Relaxed structures: Nb2TiVO8

Shear strain was applied to Nb2TiVO8 between [010] and [001]. The strain is the decrease of the right angle between them, in hundredths of a radian. Indices refer to the conventional cell of the ordered crystal (C2/m). Only the atoms relaxed in the strained cells.

Nb2TiVO8 (C2/m), +1.5% shear strain between [010] and [001], spin-polarized, relaxed in PBE (VASP):
{"group": "P-1", "cell": {"a": 4.742, "b": 5.614, "c": 5.615, "alpha": 64.87, "beta": 88.78, "gamma": 89.7}, "sites": [["Nb", "1e", 0.5, 0.5, 0], ["Nb", "1f", 0.5, 0, 0.5], ["O", "2i", 0.1982, 0.1565, 0.6453], ["O", "2i", 0.1987, 0.6469, 0.1548], ["O", "2i", 0.2969, 0.6489, 0.6526], ["O", "2i", 0.3012, 0.1465, 0.1504], ["Ti", "1g", 0, 0.5, 0.5], ["V", "1a", 0, 0, 0]]}

Nb2TiVO8 (C2/m), +1.5% shear strain between [010] and [001], spin-polarized, relaxed in PBEsol (SIESTA):
{"group": "P-1", "cell": {"a": 4.706, "b": 5.56, "c": 5.562, "alpha": 64.58, "beta": 88.78, "gamma": 89.7}, "sites": [["Nb", "1e", 0.5, 0.5, 0], ["Nb", "1f", 0.5, 0, 0.5], ["O", "2i", 0.1968, 0.1547, 0.648], ["O", "2i", 0.1971, 0.6503, 0.1523], ["O", "2i", 0.295, 0.6465, 0.6506], ["O", "2i", 0.2968, 0.1449, 0.1489], ["Ti", "1g", 0, 0.5, 0.5], ["V", "1a", 0, 0, 0]]}

Nb2TiVO8 (C2/m), +3% shear strain between [010] and [001], spin-polarized, relaxed in PBE (VASP):
{"group": "P-1", "cell": {"a": 4.743, "b": 5.613, "c": 5.616, "alpha": 115.13, "beta": 91.68, "gamma": 90.16}, "sites": [["Nb", "1e", 0.5, 0.5, 0], ["Nb", "1f", 0.5, 0, 0.5], ["O", "2i", 0.198, 0.1574, 0.3554], ["O", "2i", 0.1992, 0.6477, 0.846], ["O", "2i", 0.2968, 0.647, 0.3454], ["O", "2i", 0.3012, 0.1446, 0.8476], ["Ti", "1g", 0, 0.5, 0.5], ["V", "1a", 0, 0, 0]]}

Nb2TiVO8 (C2/m), +3% shear strain between [010] and [001], spin-polarized, relaxed in PBEsol (SIESTA):
{"group": "P-1", "cell": {"a": 4.706, "b": 5.56, "c": 5.562, "alpha": 115.41, "beta": 91.68, "gamma": 90.16}, "sites": [["Nb", "1e", 0.5, 0.5, 0], ["Nb", "1f", 0.5, 0, 0.5], ["O", "2i", 0.1968, 0.1559, 0.3531], ["O", "2i", 0.1974, 0.6515, 0.8487], ["O", "2i", 0.2949, 0.6446, 0.3473], ["O", "2i", 0.2966, 0.1431, 0.849], ["Ti", "1g", 0, 0.5, 0.5], ["V", "1a", 0, 0, 0]]}

Nb2TiVO8 (C2/m), +4.5% shear strain between [010] and [001], spin-polarized, relaxed in PBE (VASP):
{"group": "P-1", "cell": {"a": 4.743, "b": 5.613, "c": 5.616, "alpha": 115.12, "beta": 92.14, "gamma": 90.62}, "sites": [["Nb", "1e", 0.5, 0.5, 0], ["Nb", "1f", 0.5, 0, 0.5], ["O", "2i", 0.198, 0.1583, 0.3561], ["O", "2i", 0.1998, 0.6485, 0.8467], ["O", "2i", 0.2967, 0.6452, 0.3435], ["O", "2i", 0.301, 0.1428, 0.8455], ["Ti", "1g", 0, 0.5, 0.5], ["V", "1a", 0, 0, 0]]}

Nb2TiVO8 (C2/m), +4.5% shear strain between [010] and [001], spin-polarized, relaxed in PBEsol (SIESTA):
{"group": "P-1", "cell": {"a": 4.707, "b": 5.56, "c": 5.563, "alpha": 115.41, "beta": 92.13, "gamma": 90.62}, "sites": [["Nb", "1e", 0.5, 0.5, 0], ["Nb", "1f", 0.5, 0, 0.5], ["O", "2i", 0.197, 0.1572, 0.3541], ["O", "2i", 0.198, 0.6527, 0.8497], ["O", "2i", 0.2947, 0.6427, 0.3452], ["O", "2i", 0.2964, 0.1412, 0.8469], ["Ti", "1g", 0, 0.5, 0.5], ["V", "1a", 0, 0, 0]]}
